Relaxed structures: Ti5WZn2

Films of Ti5WZn2 with (100) faces were cut to different thicknesses. Each has the bulk's composition, and bare surfaces. Indices refer to the conventional cell of the ordered crystal (I4/mmm). On the tetragonal axes of the simpler crystal in which Ti and W aren't told apart, (100) is of the type {110}. The in-plane lattice was held at the bulk's, and all atoms relaxed.

The (100) surface of Ti5WZn2 (I4/mmm), 4.5 Å film, relaxed in r2SCAN:
16
Lattice="12.6432 0 0 0 4.4952 0 0 0 15.2525" pbc="T T F"
Ti 1.44 0 6.493
Ti 4.815 0 6.488
Ti 7.828 0 6.488
Ti 11.203 0 6.493
Ti 6.322 2.248 6.535
Zn 3.182 2.248 6.667
Zn 9.461 2.248 6.667
W 0 2.248 6.773
W 6.322 0 8.479
Zn 3.14 0 8.586
Zn 9.504 0 8.586
Ti 0 0 8.717
Ti 1.506 2.248 8.764
Ti 4.881 2.248 8.76
Ti 7.762 2.248 8.76
Ti 11.137 2.248 8.764

The (100) surface of Ti5WZn2 (I4/mmm), 4.5 Å film, relaxed in PBEsol:
16
Lattice="12.2086 0 0 0 4.5093 0 0 0 15.2525" pbc="T T F"
Ti 1.416 0 6.504
Ti 4.631 0 6.464
Ti 7.577 0 6.464
Ti 10.793 0 6.504
Zn 3.058 2.255 6.624
Ti 6.104 2.255 6.565
Zn 9.151 2.255 6.624
W 0 2.255 6.788
W 6.104 0 8.465
Zn 3.046 0 8.628
Zn 9.162 0 8.628
Ti 0 0 8.688
Ti 4.688 2.255 8.748
Ti 7.52 2.255 8.748
Ti 1.473 2.255 8.789
Ti 10.735 2.255 8.789

The (100) surface of Ti5WZn2 (I4/mmm), 6.8 Å film, relaxed in r2SCAN:
24
Lattice="12.6432 0 0 0 4.4952 0 0 0 17.505" pbc="T T F"
Ti 1.447 0 6.44
Ti 11.196 0 6.44
Ti 6.322 2.248 6.472
W 0 2.248 6.62
Zn 3.12 2.248 6.554
Zn 9.523 2.248 6.554
Ti 4.741 0 6.694
Ti 7.902 0 6.694
Ti 0 0 8.753
Zn 2.98 0 8.753
W 6.322 0 8.753
Zn 9.663 0 8.753
Ti 1.506 2.248 8.753
Ti 4.749 2.248 8.753
Ti 7.894 2.248 8.753
Ti 11.137 2.248 8.753
Ti 4.741 0 10.811
Ti 7.902 0 10.811
W 0 2.248 10.885
Zn 3.12 2.248 10.951
Ti 6.322 2.248 11.033
Zn 9.523 2.248 10.951
Ti 1.447 0 11.065
Ti 11.196 0 11.065

The (100) surface of Ti5WZn2 (I4/mmm), 6.8 Å film, relaxed in PBEsol:
24
Lattice="12.2086 0 0 0 4.5093 0 0 0 17.505" pbc="T T F"
Ti 1.427 0 6.476
Ti 10.781 0 6.476
Zn 3.048 2.255 6.543
Ti 6.104 2.255 6.512
Zn 9.16 2.255 6.543
Ti 4.621 0 6.587
Ti 7.587 0 6.587
W 0 2.255 6.641
Ti 0 0 8.753
Zn 2.983 0 8.753
W 6.104 0 8.753
Zn 9.226 0 8.753
Ti 1.48 2.255 8.753
Ti 4.62 2.255 8.753
Ti 7.589 2.255 8.753
Ti 10.729 2.255 8.753
Ti 4.621 0 10.918
Ti 7.587 0 10.918
W 0 2.255 10.864
Ti 1.427 0 11.029
Ti 10.781 0 11.029
Zn 3.048 2.255 10.962
Ti 6.104 2.255 10.993
Zn 9.16 2.255 10.962

The (100) surface of Ti5WZn2 (I4/mmm), 9.0 Å film, relaxed in r2SCAN:
32
Lattice="12.6432 0 0 0 4.4952 0 0 0 19.7576" pbc="T T F"
Ti 1.451 0 6.449
Ti 11.192 0 6.449
Ti 6.322 2.248 6.391
Ti 4.804 0 6.61
Ti 7.839 0 6.61
Zn 3.112 2.248 6.584
Zn 9.531 2.248 6.584
W 0 2.248 6.759
Ti 0 0 8.73
Zn 3.083 0 8.686
W 6.322 0 8.712
Zn 9.56 0 8.686
Ti 4.778 2.248 8.711
Ti 7.865 2.248 8.711
Ti 1.588 2.248 8.838
Ti 11.055 2.248 8.838
Ti 4.733 0 10.919
Ti 7.91 0 10.919
Ti 1.544 0 11.046
Ti 11.1 0 11.046
W 0 2.248 11.045
Ti 6.322 2.248 11.027
Zn 3.238 2.248 11.072
Zn 9.405 2.248 11.072
W 6.322 0 12.998
Ti 1.517 2.248 13.148
Ti 11.126 2.248 13.148
Zn 3.209 0 13.174
Zn 9.434 0 13.174
Ti 4.871 2.248 13.309
Ti 7.773 2.248 13.309
Ti 0 0 13.367

The (100) surface of Ti5WZn2 (I4/mmm), 9.0 Å film, relaxed in PBEsol:
32
Lattice="12.2086 0 0 0 4.5093 0 0 0 19.7576" pbc="T T F"
Ti 6.104 2.255 6.441
Ti 1.436 0 6.468
Ti 10.772 0 6.468
Zn 3.045 2.255 6.547
Zn 9.164 2.255 6.547
Ti 4.646 0 6.571
Ti 7.563 0 6.571
W 0 2.255 6.735
Ti 0 0 8.706
Zn 3.003 0 8.709
W 6.104 0 8.716
Zn 9.205 0 8.709
Ti 4.626 2.255 8.737
Ti 7.582 2.255 8.737
Ti 1.531 2.255 8.806
Ti 10.678 2.255 8.806
Ti 1.478 0 11.021
Ti 4.573 0 10.951
Ti 7.635 0 10.951
Ti 10.731 0 11.021
W 0 2.255 11.042
Zn 3.101 2.255 11.049
Zn 9.108 2.255 11.049
Ti 6.104 2.255 11.051
W 6.104 0 13.023
Zn 3.06 0 13.21
Zn 9.149 0 13.21
Ti 1.458 2.255 13.186
Ti 10.75 2.255 13.186
Ti 0 0 13.316
Ti 4.668 2.255 13.289
Ti 7.541 2.255 13.289

The (100) surface of Ti5WZn2 (I4/mmm), 11.3 Å film, relaxed in r2SCAN:
40
Lattice="12.6432 0 0 0 4.4952 0 0 0 22.0101" pbc="T T F"
Ti 1.478 0 6.446
Ti 11.165 0 6.446
Ti 6.322 2.248 6.404
Zn 3.125 2.248 6.564
Zn 9.519 2.248 6.564
Ti 4.8 0 6.658
Ti 7.843 0 6.658
W 0 2.248 6.707
Ti 0 0 8.688
Zn 3.088 0 8.732
Zn 9.556 0 8.732
Ti 4.767 2.248 8.723
Ti 7.876 2.248 8.723
W 6.322 0 8.781
Ti 1.557 2.248 8.794
Ti 11.086 2.248 8.794
Ti 1.54 0 11.005
Ti 4.723 0 11.005
Ti 7.92 0 11.005
Ti 11.103 0 11.005
W 0 2.248 11.005
Zn 3.19 2.248 11.005
Ti 6.322 2.248 11.005
Zn 9.454 2.248 11.005
W 6.322 0 13.229
Ti 1.557 2.248 13.216
Ti 11.086 2.248 13.216
Ti 0 0 13.322
Zn 3.088 0 13.278
Zn 9.556 0 13.278
Ti 4.767 2.248 13.287
Ti 7.876 2.248 13.287
W 0 2.248 15.303
Ti 4.8 0 15.352
Ti 7.843 0 15.352
Zn 3.125 2.248 15.447
Zn 9.519 2.248 15.447
Ti 1.478 0 15.564
Ti 11.165 0 15.564
Ti 6.322 2.248 15.606

The (100) surface of Ti5WZn2 (I4/mmm), 11.3 Å film, relaxed in PBEsol:
40
Lattice="12.2086 0 0 0 4.5093 0 0 0 22.0101" pbc="T T F"
Ti 6.104 2.255 6.443
Ti 1.45 0 6.455
Ti 10.759 0 6.455
Zn 3.043 2.255 6.538
Zn 9.166 2.255 6.538
Ti 4.643 0 6.592
Ti 7.566 0 6.592
W 0 2.255 6.714
Ti 0 0 8.68
Zn 3.01 0 8.729
W 6.104 0 8.741
Zn 9.198 0 8.729
Ti 4.624 2.255 8.734
Ti 7.585 2.255 8.734
Ti 1.507 2.255 8.787
Ti 10.702 2.255 8.787
Ti 1.484 0 11.005
Ti 4.587 0 11.005
Ti 7.621 0 11.005
Ti 10.724 0 11.005
W 0 2.255 11.005
Zn 3.087 2.255 11.005
Ti 6.104 2.255 11.005
Zn 9.122 2.255 11.005
Ti 1.507 2.255 13.223
Ti 10.702 2.255 13.223
Ti 0 0 13.33
Zn 3.01 0 13.281
W 6.104 0 13.269
Zn 9.198 0 13.281
Ti 4.624 2.255 13.276
Ti 7.585 2.255 13.276
W 0 2.255 15.296
Ti 4.643 0 15.418
Ti 7.566 0 15.418
Zn 3.043 2.255 15.472
Zn 9.166 2.255 15.472
Ti 1.45 0 15.555
Ti 10.759 0 15.555
Ti 6.104 2.255 15.567
